Relaxed structures: Sn2S3Te

Biaxial strain was applied to Sn2S3Te in the (0001) plane. Positive strain is tensile. The atoms and the rest of the lattice relaxed, so that the only stress is the imposed one.

Sn2S3Te (P-3m1), relaxed in BEEF-vdW (VASP):
{"group": "P-3m1", "cell": {"a": 7.668, "c": 6.662}, "sites": [["S", "6i", 0.1669, 0.3337, 0.2161], ["Sn", "1a", 0, 0, 0], ["Sn", "3e", 0, 0.5, 0], ["Te", "2d", "1/3", "2/3", 0.7162]]}

Sn2S3Te (P-3m1), relaxed in r2SCAN+rVV10+SOC (our DFT code):
{"group": "P-3m1", "cell": {"a": 7.541, "c": 6.272}, "sites": [["S", "6i", 0.1666, 0.3331, 0.2277], ["Sn", "1a", 0, 0, 0], ["Sn", "3e", 0, 0.5, 0], ["Te", "2d", "1/3", "2/3", 0.7034]]}

Sn2S3Te (P-3m1), relaxed in HSE06+D3(BJ) (our DFT code):
{"group": "P-3m1", "cell": {"a": 7.456, "c": 5.99}, "sites": [["S", "6i", 0.1661, 0.3322, 0.2368], ["Sn", "1a", 0, 0, 0], ["Sn", "3e", 0, 0.5, 0], ["Te", "2d", "1/3", "2/3", 0.6939]]}

Sn2S3Te (P-3m1), relaxed in rev-vdW-DF2 (CP2K):
{"group": "P-3m1", "cell": {"a": 7.738, "c": 6.01}, "sites": [["S", "6i", 0.1659, 0.3318, 0.2438], ["Sn", "1a", 0, 0, 0], ["Sn", "3e", 0, 0.5, 0], ["Te", "2d", "1/3", "2/3", 0.6885]]}

Sn2S3Te (P-3m1), -0.5% biaxial strain in the (0001) plane, relaxed in r2SCAN+D3(BJ) (our DFT code):
{"group": "P-3m1", "cell": {"a": 7.5, "c": 6.293}, "sites": [["S", "6i", 0.1666, 0.3332, 0.2275], ["Sn", "1a", 0, 0, 0], ["Sn", "3e", 0, 0.5, 0], ["Te", "2d", "1/3", "2/3", 0.7038]]}

Sn2S3Te (P-3m1), -0.5% biaxial strain in the (0001) plane, relaxed in rVV10 (our DFT code):
{"group": "P-3m1", "cell": {"a": 7.687, "c": 6.115}, "sites": [["S", "6i", 0.1661, 0.3322, 0.2393], ["Sn", "1a", 0, 0, 0], ["Sn", "3e", 0, 0.5, 0], ["Te", "2d", "1/3", "2/3", 0.6902]]}

Sn2S3Te (P-3m1), -0.5% biaxial strain in the (0001) plane, relaxed in r2SCAN+rVV10+SOC (our DFT code):
{"group": "P-3m1", "cell": {"a": 7.503, "c": 6.302}, "sites": [["S", "6i", 0.1666, 0.3332, 0.2276], ["Sn", "1a", 0, 0, 0], ["Sn", "3e", 0, 0.5, 0], ["Te", "2d", "1/3", "2/3", 0.7037]]}

Sn2S3Te (P-3m1), -0.5% biaxial strain in the (0001) plane, relaxed in HSE06+D3(BJ) (our DFT code):
{"group": "P-3m1", "cell": {"a": 7.419, "c": 6.018}, "sites": [["S", "6i", 0.1661, 0.3322, 0.2368], ["Sn", "1a", 0, 0, 0], ["Sn", "3e", 0, 0.5, 0], ["Te", "2d", "1/3", "2/3", 0.6941]]}

Sn2S3Te (P-3m1), +0.5% biaxial strain in the (0001) plane, relaxed in r2SCAN+D3(BJ) (our DFT code):
{"group": "P-3m1", "cell": {"a": 7.576, "c": 6.235}, "sites": [["S", "6i", 0.1666, 0.3332, 0.2276], ["Sn", "1a", 0, 0, 0], ["Sn", "3e", 0, 0.5, 0], ["Te", "2d", "1/3", "2/3", 0.7033]]}

Sn2S3Te (P-3m1), +0.5% biaxial strain in the (0001) plane, relaxed in rVV10 (our DFT code):
{"group": "P-3m1", "cell": {"a": 7.765, "c": 6.038}, "sites": [["S", "6i", 0.1661, 0.3321, 0.2404], ["Sn", "1a", 0, 0, 0], ["Sn", "3e", 0, 0.5, 0], ["Te", "2d", "1/3", "2/3", 0.6883]]}

Sn2S3Te (P-3m1), +0.5% biaxial strain in the (0001) plane, relaxed in r2SCAN+rVV10+SOC (our DFT code):
{"group": "P-3m1", "cell": {"a": 7.578, "c": 6.241}, "sites": [["S", "6i", 0.1665, 0.3331, 0.2278], ["Sn", "1a", 0, 0, 0], ["Sn", "3e", 0, 0.5, 0], ["Te", "2d", "1/3", "2/3", 0.703]]}

Sn2S3Te (P-3m1), +0.5% biaxial strain in the (0001) plane, relaxed in HSE06+D3(BJ) (our DFT code):
{"group": "P-3m1", "cell": {"a": 7.494, "c": 5.96}, "sites": [["S", "6i", 0.1661, 0.3321, 0.2368], ["Sn", "1a", 0, 0, 0], ["Sn", "3e", 0, 0.5, 0], ["Te", "2d", "1/3", "2/3", 0.6936]]}

Sn2S3Te (P-3m1), +1% biaxial strain in the (0001) plane, relaxed in r2SCAN+D3(BJ) (our DFT code):
{"group": "P-3m1", "cell": {"a": 7.613, "c": 6.204}, "sites": [["S", "6i", 0.1666, 0.3331, 0.2277], ["Sn", "1a", 0, 0, 0], ["Sn", "3e", 0, 0.5, 0], ["Te", "2d", "1/3", "2/3", 0.7029]]}

Sn2S3Te (P-3m1), +1% biaxial strain in the (0001) plane, relaxed in rVV10 (our DFT code):
{"group": "P-3m1", "cell": {"a": 7.803, "c": 5.998}, "sites": [["S", "6i", 0.1661, 0.3321, 0.241], ["Sn", "1a", 0, 0, 0], ["Sn", "3e", 0, 0.5, 0], ["Te", "2d", "1/3", "2/3", 0.6873]]}

Sn2S3Te (P-3m1), +1% biaxial strain in the (0001) plane, relaxed in BEEF-vdW (VASP):
{"group": "P-3m1", "cell": {"a": 7.745, "c": 6.593}, "sites": [["S", "6i", 0.1669, 0.3338, 0.2165], ["Sn", "1a", 0, 0, 0], ["Sn", "3e", 0, 0.5, 0], ["Te", "2d", "1/3", "2/3", 0.7151]]}

Sn2S3Te (P-3m1), +1% biaxial strain in the (0001) plane, relaxed in r2SCAN+rVV10+SOC (our DFT code):
{"group": "P-3m1", "cell": {"a": 7.616, "c": 6.209}, "sites": [["S", "6i", 0.1665, 0.333, 0.2279], ["Sn", "1a", 0, 0, 0], ["Sn", "3e", 0, 0.5, 0], ["Te", "2d", "1/3", "2/3", 0.7026]]}

Sn2S3Te (P-3m1), +1% biaxial strain in the (0001) plane, relaxed in HSE06+D3(BJ) (our DFT code):
{"group": "P-3m1", "cell": {"a": 7.531, "c": 5.93}, "sites": [["S", "6i", 0.166, 0.3321, 0.2369], ["Sn", "1a", 0, 0, 0], ["Sn", "3e", 0, 0.5, 0], ["Te", "2d", "1/3", "2/3", 0.6932]]}

Sn2S3Te (P-3m1), +1% biaxial strain in the (0001) plane, relaxed in rev-vdW-DF2 (CP2K):
{"group": "P-3m1", "cell": {"a": 7.816, "c": 5.924}, "sites": [["S", "6i", 0.1659, 0.3318, 0.2453], ["Sn", "1a", 0, 0, 0], ["Sn", "3e", 0, 0.5, 0], ["Te", "2d", "1/3", "2/3", 0.686]]}

Sn2S3Te (P-3m1), +1% biaxial strain in the (0001) plane, other dimensions held, relaxed in r2SCAN+D3(BJ) (our DFT code):
{"group": "P-3m1", "cell": {"a": 7.613, "c": 6.264}, "sites": [["S", "6i", 0.1667, 0.3334, 0.2255], ["Sn", "1a", 0, 0, 0], ["Sn", "3e", 0, 0.5, 0], ["Te", "2d", "1/3", "2/3", 0.7052]]}

Sn2S3Te (P-3m1), +1% biaxial strain in the (0001) plane, other dimensions held, relaxed in rVV10 (our DFT code):
{"group": "P-3m1", "cell": {"a": 7.803, "c": 6.078}, "sites": [["S", "6i", 0.1663, 0.3325, 0.238], ["Sn", "1a", 0, 0, 0], ["Sn", "3e", 0, 0.5, 0], ["Te", "2d", "1/3", "2/3", 0.6904]]}

Sn2S3Te (P-3m1), +1% biaxial strain in the (0001) plane, other dimensions held, relaxed in r2SCAN+rVV10+SOC (our DFT code):
{"group": "P-3m1", "cell": {"a": 7.616, "c": 6.272}, "sites": [["S", "6i", 0.1666, 0.3333, 0.2257], ["Sn", "1a", 0, 0, 0], ["Sn", "3e", 0, 0.5, 0], ["Te", "2d", "1/3", "2/3", 0.705]]}

Sn2S3Te (P-3m1), +1% biaxial strain in the (0001) plane, other dimensions held, relaxed in HSE06+D3(BJ) (our DFT code):
{"group": "P-3m1", "cell": {"a": 7.531, "c": 5.99}, "sites": [["S", "6i", 0.1662, 0.3324, 0.2346], ["Sn", "1a", 0, 0, 0], ["Sn", "3e", 0, 0.5, 0], ["Te", "2d", "1/3", "2/3", 0.6955]]}
